Relaxed structures from a DFT study of Al on Nb's site in LiNbO3 (R3c)

They can include metastable forms and reference structures, such as a clean host or a free molecule. Learned potentials proposed many of the starting structures, and made any amorphous part.

A periodic cell (AlLi16Nb15O48, charge +3, atomic moments summing to 0.8 μB), relaxed in r2SCAN:
80
Lattice="-5.1376 -8.8986 0 -10.2753 0 0 -5.1376 -2.9662 -9.2559" pbc="T T T"
Li -12.828 -7.407 -9.195
Li -7.723 -7.386 -9.169
Nb -17.646 -10.408 -8.632
Nb -15.401 -5.956 -8.598
Nb -10.274 -5.945 -8.594
Nb -12.857 -10.437 -8.514
O -9.323 -9.92 -8.456
O -14.553 -10.62 -7.682
O -17.202 -8.853 -7.66
O -14.401 -7.28 -7.66
O -9.215 -7.236 -7.692
O -11.935 -6.2 -7.684
O -6.78 -6.104 -7.682
O -14.731 -4.364 -7.697
O -9.681 -4.39 -7.677
O -12.165 -8.918 -7.605
O -6.716 -2.899 -7.624
O -11.991 -2.919 -7.526
Li -10.242 -8.751 -7.075
Li -12.863 -4.597 -7.079
Li -7.869 -4.553 -7.041
Li -15.356 -8.905 -6.906
Al -5.469 -3.5 -6.57
Nb -12.845 -7.435 -6.244
Nb -7.673 -7.423 -6.245
Nb -10.337 -2.988 -6.217
O -4.162 -2.489 -5.665
O -5.333 -1.808 -5.496
O -16.099 -10.337 -5.353
O -13.85 -8.767 -5.353
O -8.709 -8.78 -5.39
O -11.16 -7.7 -5.371
O -8.432 -5.903 -5.403
O -13.502 -5.8 -5.386
O -16.293 -7.595 -5.329
O -6.167 -4.476 -5.339
O -11.348 -4.331 -5.3
O -8.631 -3.16 -5.349
Li -15.371 -5.961 -4.711
Li -10.238 -5.949 -4.737
Li -7.682 -10.328 -4.581
Li -7.887 -1.473 -4.525
Nb -7.658 -4.423 -4.071
Nb -15.425 -8.884 -3.91
Nb -10.18 -8.841 -3.9
Nb -12.785 -4.653 -3.814
O -11.905 -9.209 -3.189
O -6.824 -9.125 -3.064
O -9.411 -4.685 -3.077
O -12.234 -2.964 -3.134
O -7.015 -2.959 -3.086
O -9.267 -1.361 -3.058
O -4.126 -1.385 -3.073
O -14.722 -7.375 -2.985
O -9.549 -7.376 -2.975
O -6.828 -5.886 -3.035
O -4.25 -4.7 -3.022
O -11.892 -5.965 -2.911
Li -12.832 -7.623 -2.384
Li -5.105 -2.98 -2.354
Li -10.289 -2.932 -2.414
Li -7.716 -7.54 -2.265
Nb -5.397 -5.947 -1.74
Nb -10.131 -5.813 -1.638
Nb -7.676 -1.535 -1.637
Nb -2.563 -1.537 -1.628
O -13.406 -8.854 -0.783
O -6.228 -7.348 -0.778
O -11.138 -1.708 -0.792
O -5.994 -1.69 -0.767
O -8.359 -8.893 -0.729
O -11.178 -7.324 -0.75
O -10.991 -4.411 -0.718
O -5.86 -4.419 -0.744
O -8.678 -2.878 -0.739
O -3.556 -2.895 -0.748
O -8.579 -6.103 -0.649
O -13.981 -6.219 -0.412
Li -15.331 -8.884 -0.215
Li -5.016 -0.1 -0.077

A periodic cell (AlLi38Nb37O114, charge +3, atomic moments summing to 0.8 μB), relaxed in r2SCAN:
190
Lattice="7.7065 10.3818 4.6279 12.8441 -1.4831 -4.6279 -5.1376 11.8649 -4.6279" pbc="T T T"
O 8.376 8.982 -7.687
O 6.139 10.489 -7.659
Li 10.241 8.786 -7.066
Li 7.734 13.528 -7.081
Li 5.003 8.8 -6.911
Al 7.348 9.859 -6.564
Nb 10.276 5.96 -6.248
Nb 2.572 10.358 -6.233
Nb 10.317 14.848 -6.232
O 8.649 10.885 -5.664
O 7.488 11.569 -5.47
O 12.111 3.027 -5.365
O 9.58 7.585 -5.409
O 6.624 8.879 -5.363
O 4.232 10.192 -5.353
O 1.901 11.922 -5.367
O 9.284 13.478 -5.387
O 6.836 14.498 -5.395
O 9.284 4.597 -5.347
O 6.815 5.738 -5.336
O 11.921 5.796 -5.337
O 4.402 7.416 -5.345
O 1.562 9.015 -5.338
O 11.775 9.043 -5.314
O -0.879 10.202 -5.345
O 12.16 11.921 -5.344
O 4.134 13.436 -5.337
O 11.975 14.652 -5.345
O 9.599 16.363 -5.339
O 11.865 17.889 -5.335
Li 0.12 11.775 -4.693
Li 10.261 2.973 -4.598
Li 2.567 7.403 -4.591
Li 7.687 7.422 -4.628
Li 12.903 7.415 -4.62
Li 10.314 11.959 -4.555
Li 7.698 16.301 -4.626
Li 12.845 16.294 -4.591
Li 4.948 11.83 -4.482
Nb -2.267 13.321 -3.991
Nb 15.381 17.766 -3.953
Nb 10.259 -0.021 -3.936
Nb 7.749 4.45 -3.941
Nb 12.853 4.477 -3.931
Nb 0.014 8.891 -3.912
Nb 5.202 8.861 -3.947
Nb 2.529 13.335 -3.907
Nb 12.854 13.342 -3.896
Nb 7.784 13.424 -3.893
Nb 10.285 17.752 -3.892
O 13.767 0.502 -3.83
Nb 10.337 8.735 -3.841
O 8.596 -0.203 -3.053
O 5.811 1.534 -3.064
O 13.896 3.162 -3.054
O -1.688 8.694 -3.056
O 3.466 8.664 -3.059
O 8.591 8.712 -3.084
O 5.808 10.435 -3.061
O 10.888 10.412 -3.129
O 8.712 11.973 -3.082
O 0.828 13.136 -3.054
O 6.066 13.091 -3.147
O 16.297 13.165 -3.059
O 10.971 1.49 -3.039
O 3.531 3.039 -2.996
O 8.712 3.067 -3.04
O 11.196 4.223 -3.024
O 6.03 4.269 -3.045
O 3.25 5.94 -3.014
O 8.414 5.963 -3.032
O 13.528 6.008 -3.034
O 11.246 7.423 -2.962
O 0.986 7.527 -3.037
O 6.138 7.505 -3.007
O 13.716 8.689 -3.047
O 0.645 10.446 -3.017
O 16.085 10.427 -3.046
O 3.537 11.982 -3.037
O 13.836 11.971 -3.033
O 11.168 13.158 -3.047
O -1.807 14.872 -3.024
O 3.24 14.87 -3.04
O 8.448 14.892 -2.998
O 13.537 14.882 -3.029
O 1.005 16.415 -3.041
O 6.159 16.396 -3.045
O 11.278 16.397 -3.019
O 16.396 16.448 -3.037
O 3.477 17.6 -3.043
O 8.613 17.598 -3.007
O 13.736 17.618 -3.032
O 10.944 19.316 -3.024
O -1.722 11.926 -2.897
Li 5.153 14.787 -2.371
Li 7.7 1.44 -2.313
Li 0.025 5.936 -2.294
Li 15.426 5.914 -2.302
Li 5.14 5.959 -2.307
Li 2.583 10.346 -2.32
Li 7.713 10.372 -2.336
Li 12.823 10.359 -2.328
Li 0.032 14.831 -2.257
Li 15.401 14.83 -2.292
Li 7.718 19.276 -2.299
Li 10.277 5.836 -2.222
Li 10.309 14.807 -2.239
Nb 5.204 3.038 -1.678
Nb 10.255 2.915 -1.609
Nb 2.597 7.435 -1.627
Nb 7.717 7.404 -1.596
Nb 17.974 7.391 -1.59
Nb 5.15 11.847 -1.602
Nb 10.263 11.834 -1.612
Nb 15.404 11.837 -1.598
Nb 0.004 11.854 -1.565
Nb 2.526 16.304 -1.646
Nb 7.698 16.335 -1.563
Nb 12.835 16.281 -1.572
Nb 5.156 20.75 -1.604
Nb 12.903 7.383 -1.549
O 1.546 6.076 -0.751
O 19.46 10.453 -0.819
O 11.95 11.643 -0.771
O 4.47 13.423 -0.785
O 1.954 0.071 -0.735
O 4.2 1.568 -0.749
O 6.818 2.779 -0.729
O 4.439 4.472 -0.721
O 9.639 4.461 -0.714
O 6.727 6.028 -0.725
O 11.886 6.026 -0.696
O 4.256 7.211 -0.718
O 9.395 7.2 -0.72
O 14.564 7.226 -0.697
O 7.034 8.939 -0.726
O 12.162 8.932 -0.743
O 17.271 8.923 -0.722
O 1.906 8.969 -0.738
O 4.148 10.511 -0.718
O 9.277 10.482 -0.733
O 14.427 10.478 -0.726
O 1.656 11.676 -0.697
O 6.823 11.681 -0.733
O 17.082 11.68 -0.715
O 9.595 13.375 -0.722
O 14.745 13.394 -0.725
O 1.587 14.941 -0.729
O 6.723 14.94 -0.716
O 11.85 14.908 -0.696
O 9.362 16.11 -0.674
O 4.247 16.167 -0.738
O 1.885 17.85 -0.729
O 7.001 17.862 -0.709
O 4.142 19.412 -0.716
O 1.683 20.585 -0.739
O 1.41 2.711 -0.414
Li 7.713 13.332 -0.062
Li 7.74 4.441 0.01
Li 5.144 8.895 0.005
Li 10.28 8.881 0.017
Li 15.418 8.877 0.039
Li 2.581 13.319 0.01
Li 12.863 13.296 -0.047
Li 5.132 17.845 0.008
Li 2.542 4.532 0.067
Nb 5.05 14.928 0.62
Nb 5.155 5.941 0.701
Nb 10.3 5.917 0.729
Nb 2.567 10.349 0.73
Nb 7.703 10.364 0.716
Nb 12.847 10.358 0.7
Nb 10.279 14.796 0.734
O 6.042 13.444 1.532
O 3.483 5.745 1.59
O 5.834 7.451 1.594
O 10.976 7.452 1.602
O 3.563 8.991 1.591
O 8.707 9.019 1.596
O 13.831 9.006 1.587
O 6.022 10.171 1.573
O 11.168 10.173 1.564
O 8.369 11.91 1.623
O 5.804 16.368 1.611
O 8.616 14.582 1.675
Li 10.258 11.767 2.224
Li 7.725 7.42 2.306
Li 5.07 11.788 2.296
Nb 7.429 13.37 2.87
Li 7.758 10.419 4.453

A periodic cell (AlLi16Nb15O48, charge +4), relaxed in HSE06:
80
Lattice="-5.1376 -8.8986 0 -10.2753 0 0 -5.1376 -2.9662 -9.2559" pbc="T T T"
Li -12.785 -7.437 -9.219
Li -7.697 -7.382 -9.174
O -9.706 -9.737 -8.852
Nb -17.631 -10.491 -8.728
Nb -15.419 -5.984 -8.551
Nb -10.281 -5.966 -8.543
Nb -12.901 -10.435 -8.436
O -17.455 -8.992 -7.653
O -11.918 -6.206 -7.681
O -6.777 -6.205 -7.69
O -14.858 -4.382 -7.675
O -9.693 -4.408 -7.671
O -14.517 -10.624 -7.611
O -12.231 -8.895 -7.603
O -14.412 -7.24 -7.614
O -9.272 -7.238 -7.646
O -6.742 -2.827 -7.565
O -11.942 -2.903 -7.544
Li -12.939 -4.591 -7.154
Li -7.816 -4.575 -7.101
Li -15.43 -8.889 -6.898
Li -10.327 -8.837 -6.894
Al -5.43 -3.304 -6.462
Nb -12.841 -7.446 -6.234
Nb -7.72 -7.447 -6.235
Nb -10.359 -3.01 -6.215
O -4.104 -2.318 -5.797
O -10.505 -10.488 -5.477
O -16.338 -7.68 -5.38
O -8.366 -5.913 -5.377
O -13.447 -5.804 -5.367
O -16.053 -10.397 -5.338
O -13.861 -8.705 -5.324
O -8.701 -8.666 -5.272
O -11.227 -7.706 -5.335
O -6.173 -4.402 -5.302
O -8.675 -3.199 -5.309
O -11.299 -4.332 -5.244
Li -15.376 -5.997 -5.035
Li -7.763 -10.36 -4.722
Li -10.171 -6.061 -4.718
Li -13.022 -10.353 -4.542
Nb -7.665 -4.385 -4.125
Nb -15.434 -8.89 -3.908
Nb -10.246 -8.944 -3.912
Nb -12.695 -4.643 -3.86
O -11.921 -9.258 -3.138
O -4.242 -4.632 -3.065
O -12.279 -2.997 -3.1
O -6.772 -9.14 -3.039
O -14.79 -7.362 -3.018
O -9.696 -7.418 -2.988
O -6.824 -5.873 -2.981
O -9.368 -4.732 -3.032
O -7.104 -3.002 -3.027
O -9.276 -1.3 -3.029
O -4.109 -1.308 -2.981
O -11.915 -5.891 -2.844
Li -12.89 -7.638 -2.515
Li -7.832 -7.587 -2.461
Li -10.272 -2.936 -2.402
Li -5.125 -2.862 -2.357
Nb -5.291 -5.739 -1.976
Nb -10.045 -5.84 -1.658
Nb -7.691 -1.562 -1.612
Nb -2.535 -1.548 -1.626
O -5.766 -4.436 -0.762
O -11.162 -1.829 -0.798
O -13.418 -8.865 -0.718
O -8.136 -8.831 -0.713
O -8.498 -6.199 -0.699
O -10.883 -4.523 -0.659
O -8.685 -2.824 -0.695
O -3.564 -2.782 -0.697
O -6.054 -1.729 -0.747
O -11.111 -7.35 -0.626
O -13.925 -6.2 -0.534
O -5.637 -7.257 -0.418
Li -10.184 -0.255 -0.202
Li -4.924 -0.177 -0.169

A periodic cell (AlLi16Nb15O48, charge +3, net moment 1 μB), relaxed in HSE06:
80
Lattice="-5.1376 -8.8986 0 -10.2753 0 0 -5.1376 -2.9662 -9.2559" pbc="T T T"
Li -12.8 -7.372 -9.218
Li -7.801 -7.391 -9.241
Li -10.187 -3.032 -9.246
Nb -17.682 -10.325 -8.813
Nb -15.454 -6.017 -8.568
Nb -10.302 -5.913 -8.554
Nb -12.861 -10.383 -8.485
O -9.266 -7.208 -7.671
O -11.926 -6.216 -7.656
O -14.755 -4.468 -7.723
O -11.882 -2.793 -7.707
O -14.508 -10.589 -7.641
O -17.42 -8.897 -7.644
O -12.191 -8.913 -7.565
O -14.428 -7.27 -7.644
O -6.785 -6.141 -7.625
O -9.727 -4.4 -7.644
O -6.764 -2.84 -7.596
O -9.441 -10.726 -7.108
Li -12.794 -4.534 -7.141
Li -15.453 -8.891 -6.905
Li -10.31 -8.653 -6.95
Li -7.909 -4.494 -6.942
Al -5.445 -3.494 -6.652
Nb -12.897 -7.413 -6.206
Nb -7.75 -7.394 -6.226
Nb -10.361 -2.913 -6.222
O -13.728 -2.108 -6.123
O -6.246 -4.341 -5.359
O -11.457 -4.209 -5.369
O -3.973 -3.081 -5.401
O -16.098 -10.302 -5.327
O -13.898 -8.713 -5.322
O -8.852 -8.683 -5.332
O -11.252 -7.701 -5.297
O -16.41 -7.625 -5.326
O -13.493 -5.864 -5.334
O -8.414 -5.904 -5.335
O -8.759 -3.192 -5.317
Li -10.302 -5.812 -4.797
Li -5.148 -5.919 -4.617
Li -7.997 -1.492 -4.487
Li -7.643 -10.136 -4.426
Nb -7.597 -4.43 -3.998
Nb -15.449 -8.84 -3.9
Nb -10.217 -8.709 -3.795
Nb -12.801 -4.54 -3.833
O -11.898 -9.132 -3.089
O -12.277 -2.914 -3.081
O -7.104 -2.886 -3.078
O -4.163 -1.279 -3.089
O -6.797 -9.09 -3.001
O -14.804 -7.34 -3.017
O -11.829 -5.811 -2.976
O -6.733 -5.735 -2.987
O -4.212 -4.669 -3.035
O -9.372 -4.627 -3.022
O -9.302 -1.256 -3.012
O -9.538 -7.309 -2.901
Li -12.886 -7.472 -2.49
Li -5.136 -2.949 -2.376
Li -10.318 -2.849 -2.43
Li -7.62 -7.423 -2.231
Nb -10.087 -5.727 -1.657
Nb -5.171 -5.916 -1.57
Nb -7.719 -1.498 -1.597
Nb -2.606 -1.487 -1.585
O -8.33 -8.85 -0.695
O -13.478 -8.832 -0.716
O -11.155 -7.246 -0.726
O -6.139 -7.246 -0.672
O -10.982 -4.421 -0.68
O -5.791 -4.403 -0.711
O -8.72 -2.8 -0.731
O -3.62 -2.787 -0.723
O -11.243 -1.746 -0.75
O -6.095 -1.691 -0.713
O -13.812 -6.18 -0.642
O -8.601 -6.08 -0.636
Li -15.429 -8.972 -0.365

A periodic cell (AlLi16Nb15O48, charge +2), relaxed in HSE06:
80
Lattice="-5.1376 -8.8986 0 -10.2753 0 0 -5.1376 -2.9662 -9.2559" pbc="T T T"
Li -12.821 -7.38 -9.22
Li -7.803 -7.4 -9.25
Nb -17.731 -10.342 -8.768
Nb -15.462 -6.009 -8.555
Nb -12.826 -10.393 -8.483
Nb -10.3 -5.911 -8.54
O -11.758 -2.808 -7.801
O -14.432 -7.281 -7.655
O -9.281 -7.234 -7.675
O -14.77 -4.49 -7.706
O -14.47 -10.588 -7.635
O -17.417 -8.904 -7.633
O -12.176 -8.892 -7.598
O -11.929 -6.179 -7.647
O -6.802 -6.156 -7.632
O -9.67 -4.426 -7.636
O -6.675 -2.788 -7.573
O -9.315 -10.767 -7.091
Li -12.811 -4.459 -7.102
Li -10.236 -8.8 -6.972
Li -15.445 -8.896 -6.914
Li -7.816 -4.461 -6.939
Al -5.308 -3.4 -6.58
Nb -12.89 -7.422 -6.215
Nb -7.769 -7.389 -6.225
Nb -10.348 -2.91 -6.238
O -13.532 -2.239 -6.075
O -6.263 -4.324 -5.388
O -11.467 -4.193 -5.4
O -16.071 -10.298 -5.345
O -13.894 -8.719 -5.329
O -8.857 -8.664 -5.319
O -11.257 -7.71 -5.297
O -16.419 -7.622 -5.328
O -13.505 -5.903 -5.329
O -8.431 -5.901 -5.333
O -8.755 -3.186 -5.318
O -3.981 -3.159 -5.283
Li -10.337 -5.792 -4.761
Li -5.164 -5.92 -4.645
Li -7.711 -10.155 -4.515
Li -8.002 -1.493 -4.487
Nb -7.594 -4.425 -4.021
Nb -15.46 -8.844 -3.903
Nb -12.863 -4.487 -3.881
Nb -10.23 -8.712 -3.796
O -11.914 -9.13 -3.087
O -12.29 -2.898 -3.087
O -7.111 -2.885 -3.081
O -4.179 -1.26 -3.054
O -6.813 -9.091 -3.019
O -14.808 -7.347 -3.019
O -11.849 -5.752 -3.03
O -6.743 -5.739 -3.001
O -4.238 -4.677 -3.017
O -9.374 -4.629 -3.026
O -9.315 -1.263 -3.014
O -9.566 -7.31 -2.901
Li -12.868 -7.428 -2.473
Li -10.328 -2.865 -2.428
Li -5.15 -2.938 -2.385
Li -7.643 -7.413 -2.233
Nb -10.126 -5.725 -1.659
Nb -5.185 -5.909 -1.578
Nb -7.729 -1.498 -1.596
Nb -2.613 -1.485 -1.59
O -11.244 -7.209 -0.759
O -13.503 -8.851 -0.701
O -8.331 -8.854 -0.683
O -6.162 -7.256 -0.694
O -11 -4.402 -0.695
O -5.811 -4.408 -0.707
O -8.729 -2.804 -0.733
O -3.621 -2.792 -0.73
O -11.249 -1.734 -0.742
O -6.102 -1.699 -0.716
O -13.85 -6.176 -0.629
O -8.637 -6.086 -0.642
Li -15.44 -8.972 -0.272
Li -5.087 -0.025 -0.004

A periodic cell (AlLi16Nb15O48, charge +1, net moment 1 μB), relaxed in HSE06:
80
Lattice="-5.1376 -8.8986 0 -10.2753 0 0 -5.1376 -2.9662 -9.2559" pbc="T T T"
Li -17.975 -7.441 -9.25
Nb -18.054 -10.402 -8.553
Nb -12.859 -10.382 -8.521
Nb -15.405 -5.97 -8.546
Nb -10.25 -5.927 -8.548
O -9.407 -10.723 -7.724
O -14.505 -10.587 -7.653
O -14.393 -7.266 -7.653
O -9.267 -7.253 -7.673
O -11.895 -6.214 -7.669
O -6.759 -6.184 -7.667
O -6.766 -2.851 -7.676
O -11.875 -2.807 -7.692
O -17.407 -8.89 -7.645
O -12.173 -8.92 -7.587
O -14.743 -4.477 -7.609
O -9.686 -4.422 -7.624
Li -10.21 -8.895 -7.109
Li -12.778 -4.541 -7.098
Li -15.443 -8.891 -6.96
Li -7.769 -4.496 -6.939
Al -5.345 -3.228 -6.681
Nb -12.834 -7.427 -6.218
Nb -7.707 -7.427 -6.237
Nb -10.338 -2.904 -6.246
O -16.088 -10.298 -5.353
O -13.452 -5.859 -5.354
O -8.382 -5.92 -5.381
O -6.261 -4.27 -5.439
O -11.483 -4.176 -5.378
O -13.852 -8.723 -5.34
O -8.732 -8.73 -5.328
O -11.207 -7.723 -5.319
O -16.356 -7.617 -5.337
O -8.766 -3.177 -5.313
O -4.172 -2.59 -5.274
O -5.246 -1.833 -5.252
Li -5.147 -5.836 -4.732
Li -10.193 -5.851 -4.627
Li -7.642 -10.263 -4.497
Li -7.929 -1.503 -4.502
Nb -7.602 -4.449 -4.021
Nb -15.406 -8.852 -3.903
Nb -10.18 -8.81 -3.843
Nb -12.76 -4.566 -3.833
O -11.862 -9.177 -3.117
O -6.668 -5.759 -3.06
O -9.327 -4.726 -3.066
O -4.199 -4.642 -3.094
O -12.237 -2.943 -3.061
O -7.08 -2.916 -3.069
O -6.753 -9.105 -3.008
O -14.744 -7.37 -3.017
O -11.81 -5.844 -2.998
O -9.276 -1.299 -3.045
O -4.098 -1.269 -2.969
O -9.551 -7.366 -2.947
Li -10.231 -2.989 -2.415
Li -5.113 -2.957 -2.355
Li -12.802 -7.481 -2.263
Li -7.622 -7.397 -2.289
Nb -10.189 -5.886 -1.558
Nb -5.144 -5.912 -1.62
Nb -7.679 -1.519 -1.621
Nb -2.553 -1.479 -1.561
O -13.436 -8.849 -0.792
O -8.332 -8.854 -0.697
O -11.242 -7.197 -0.726
O -6.149 -7.216 -0.729
O -13.79 -6.142 -0.716
O -10.907 -4.381 -0.722
O -5.759 -4.391 -0.746
O -8.681 -2.796 -0.712
O -3.547 -2.798 -0.692
O -11.183 -1.69 -0.704
O -6.06 -1.699 -0.717
O -8.588 -6.107 -0.645
Li -15.382 -8.864 -0.201
Li -10.311 -8.863 -0.032
Li -7.654 -4.418 -0.003

A periodic cell (AlLi16Nb15O48), relaxed in HSE06:
80
Lattice="-5.1376 -8.8986 0 -10.2753 0 0 -5.1376 -2.9662 -9.2559" pbc="T T T"
Nb -18.031 -10.38 -8.574
Nb -12.831 -10.393 -8.51
Nb -15.402 -5.93 -8.535
Nb -10.25 -5.938 -8.543
O -9.369 -10.678 -7.768
O -14.491 -10.587 -7.655
O -17.381 -8.864 -7.665
O -9.283 -7.263 -7.661
O -14.397 -7.249 -7.654
O -11.898 -6.181 -7.663
O -6.765 -6.162 -7.68
O -11.849 -2.794 -7.72
O -12.187 -8.887 -7.612
O -14.778 -4.439 -7.588
O -9.672 -4.429 -7.629
O -6.719 -2.793 -7.602
Li -12.8 -4.494 -7.088
Li -10.202 -8.976 -7.012
Li -15.432 -8.888 -6.975
Li -7.728 -4.466 -6.933
Al -5.272 -3.146 -6.532
Nb -10.336 -2.91 -6.261
Nb -12.842 -7.418 -6.22
Nb -7.698 -7.419 -6.242
O -16.075 -10.293 -5.369
O -13.472 -5.857 -5.359
O -8.39 -5.914 -5.39
O -6.269 -4.294 -5.4
O -11.492 -4.157 -5.393
O -13.848 -8.721 -5.342
O -8.679 -8.704 -5.315
O -11.217 -7.735 -5.336
O -16.342 -7.603 -5.344
O -8.763 -3.179 -5.314
O -3.994 -2.67 -5.275
O -5.216 -1.805 -5.216
Li -5.152 -5.85 -4.721
Li -7.694 -10.338 -4.62
Li -10.228 -5.886 -4.619
Li -7.894 -1.521 -4.511
Nb -7.598 -4.471 -4.026
Nb -15.422 -8.862 -3.904
Nb -10.193 -8.905 -3.888
Nb -12.831 -4.502 -3.868
O -11.885 -9.206 -3.131
O -9.352 -4.747 -3.077
O -4.23 -4.658 -3.061
O -6.76 -9.106 -3.007
O -14.755 -7.38 -3.018
O -9.611 -7.414 -2.989
O -11.86 -5.773 -3.033
O -6.691 -5.782 -3.043
O -12.234 -2.931 -3.044
O -7.113 -2.943 -3.046
O -9.289 -1.31 -3.049
O -4.097 -1.272 -2.914
Li -10.237 -3.013 -2.401
Li -5.134 -2.957 -2.421
Li -12.797 -7.462 -2.294
Li -7.674 -7.41 -2.302
Nb -10.194 -5.886 -1.593
Nb -5.155 -5.921 -1.615
Nb -7.684 -1.512 -1.617
Nb -2.549 -1.487 -1.556
O -13.443 -8.85 -0.796
O -11.265 -7.203 -0.773
O -8.314 -8.866 -0.67
O -6.149 -7.231 -0.711
O -13.792 -6.128 -0.73
O -8.607 -6.127 -0.67
O -10.888 -4.385 -0.728
O -5.772 -4.402 -0.734
O -8.685 -2.787 -0.695
O -3.533 -2.805 -0.679
O -11.171 -1.677 -0.693
O -6.062 -1.703 -0.727
Li -15.366 -8.864 -0.093
Li -10.307 -8.852 -0.052
Li -12.809 -4.475 -0.009
Li -7.678 -4.431 -0.002

A periodic cell (AlLi16Nb15O48, charge -1, net moment 1 μB), relaxed in HSE06:
80
Lattice="-5.1376 -8.8986 0 -10.2753 0 0 -5.1376 -2.9662 -9.2559" pbc="T T T"
Li -5.145 -2.955 -9.201
Nb -18.022 -10.394 -8.525
Nb -12.822 -10.42 -8.538
Nb -15.408 -5.916 -8.528
Nb -10.278 -5.909 -8.529
O -14.476 -10.606 -7.666
O -17.363 -8.865 -7.656
O -12.2 -8.865 -7.686
O -14.411 -7.254 -7.66
O -9.275 -7.237 -7.668
O -6.772 -6.168 -7.662
O -11.827 -2.791 -7.685
O -9.327 -10.655 -7.581
O -11.901 -6.144 -7.642
O -14.816 -4.418 -7.611
O -9.619 -4.415 -7.65
O -6.659 -2.764 -7.632
Li -15.428 -8.919 -6.973
Li -10.239 -8.894 -7.037
Li -12.874 -4.4 -6.916
Li -7.624 -4.422 -6.904
Al -5.106 -3.085 -6.376
Nb -12.865 -7.448 -6.244
Nb -7.716 -7.418 -6.228
Nb -10.275 -2.953 -6.23
O -16.074 -10.338 -5.353
O -13.864 -8.758 -5.362
O -8.729 -8.75 -5.363
O -11.208 -7.76 -5.379
O -8.346 -5.908 -5.356
O -11.279 -4.272 -5.378
O -10.927 -10.495 -5.315
O -16.358 -7.627 -5.34
O -13.462 -5.968 -5.323
O -6.183 -4.233 -5.347
O -13.817 -3.284 -5.343
O -8.667 -3.15 -5.321
Li -5.146 -5.872 -4.677
Li -12.917 -1.545 -4.746
Li -7.733 -1.494 -4.651
Li -10.281 -5.869 -4.577
Nb -12.909 -4.358 -3.992
Nb -7.586 -4.417 -3.984
Nb -15.427 -8.889 -3.904
Nb -10.252 -8.862 -3.898
O -11.806 -5.714 -3.079
O -9.287 -4.677 -3.054
O -11.904 -9.108 -3.039
O -6.781 -9.086 -3.021
O -14.764 -7.392 -3.023
O -9.612 -7.378 -3.038
O -6.672 -5.763 -3.033
O -4.193 -4.683 -3.002
O -12.212 -2.89 -3.041
O -7.06 -2.9 -3.008
O -9.289 -1.308 -3.023
O -4.16 -1.323 -3.041
Li -10.247 -3.006 -2.378
Li -7.714 -7.367 -2.295
Li -12.798 -7.341 -2.348
Li -5.132 -2.972 -2.312
Nb -10.291 -5.869 -1.643
Nb -5.148 -5.924 -1.603
Nb -7.707 -1.471 -1.6
Nb -2.557 -1.486 -1.607
O -11.298 -7.197 -0.754
O -13.49 -8.856 -0.707
O -8.344 -8.865 -0.718
O -6.143 -7.249 -0.72
O -8.66 -6.156 -0.729
O -13.805 -6.148 -0.681
O -10.911 -4.36 -0.729
O -5.776 -4.403 -0.721
O -8.703 -2.776 -0.698
O -3.574 -2.787 -0.728
O -11.219 -1.679 -0.694
O -6.079 -1.679 -0.702
Li -10.295 -8.831 -0.024
Li -12.831 -4.451 -0.018
Li -7.719 -4.486 -0.041

A periodic cell (AlLi16Nb15O48, charge -2), relaxed in HSE06:
80
Lattice="-5.1376 -8.8986 0 -10.2753 0 0 -5.1376 -2.9662 -9.2559" pbc="T T T"
Li -5.141 -2.964 -9.146
Nb -18.007 -10.388 -8.533
Nb -12.823 -10.394 -8.536
Nb -15.405 -5.905 -8.534
Nb -10.274 -5.93 -8.52
O -14.477 -10.602 -7.669
O -17.349 -8.86 -7.668
O -12.219 -8.839 -7.687
O -14.414 -7.24 -7.665
O -6.786 -6.168 -7.693
O -11.913 -6.119 -7.654
O -11.82 -2.793 -7.686
O -9.299 -10.663 -7.597
O -9.302 -7.259 -7.649
O -14.861 -4.41 -7.597
O -9.613 -4.426 -7.65
O -6.664 -2.719 -7.599
Li -15.412 -8.902 -6.988
Li -10.294 -9.015 -6.912
Li -12.927 -4.381 -6.913
Li -7.588 -4.418 -6.921
Al -5.138 -2.965 -6.279
Nb -12.848 -7.414 -6.232
Nb -7.707 -7.418 -6.231
Nb -10.277 -2.963 -6.231
O -16.065 -10.338 -5.358
O -13.844 -8.745 -5.359
O -11.222 -7.63 -5.364
O -8.333 -5.897 -5.374
O -11.276 -4.271 -5.372
O -10.819 -10.329 -5.33
O -8.667 -8.726 -5.334
O -16.337 -7.615 -5.35
O -13.501 -5.929 -5.336
O -6.197 -4.204 -5.331
O -13.813 -3.261 -5.328
O -8.666 -3.141 -5.324
Li -12.769 -10.4 -4.71
Li -5.157 -5.853 -4.705
Li -12.901 -1.536 -4.704
Li -10.272 -5.932 -4.584
Nb -10.317 -9.005 -3.982
Nb -12.916 -4.357 -3.987
Nb -7.592 -4.426 -3.984
Nb -15.413 -8.896 -3.91
O -9.679 -7.405 -3.074
O -11.846 -5.708 -3.07
O -9.297 -4.691 -3.077
O -11.944 -9.131 -3.037
O -6.768 -9.091 -3.023
O -14.759 -7.397 -3.019
O -6.674 -5.775 -3.037
O -4.211 -4.671 -3.001
O -12.211 -2.892 -3.039
O -7.07 -2.92 -2.994
O -9.301 -1.318 -3.018
O -4.134 -1.317 -2.996
Li -7.777 -7.394 -2.35
Li -10.255 -3.042 -2.352
Li -12.791 -7.362 -2.347
Li -5.135 -2.969 -2.323
Nb -10.279 -5.933 -1.696
Nb -5.153 -5.935 -1.602
Nb -7.707 -1.468 -1.6
Nb -2.562 -1.488 -1.601
O -11.306 -7.22 -0.759
O -8.651 -6.183 -0.753
O -10.872 -4.399 -0.76
O -13.496 -8.863 -0.701
O -8.33 -8.88 -0.695
O -6.131 -7.257 -0.707
O -13.805 -6.148 -0.69
O -5.782 -4.414 -0.715
O -8.702 -2.773 -0.696
O -3.566 -2.801 -0.716
O -11.21 -1.68 -0.697
O -6.076 -1.685 -0.707
Li -10.289 -8.839 -0.037
Li -12.786 -4.466 -0.04
Li -7.748 -4.486 -0.041
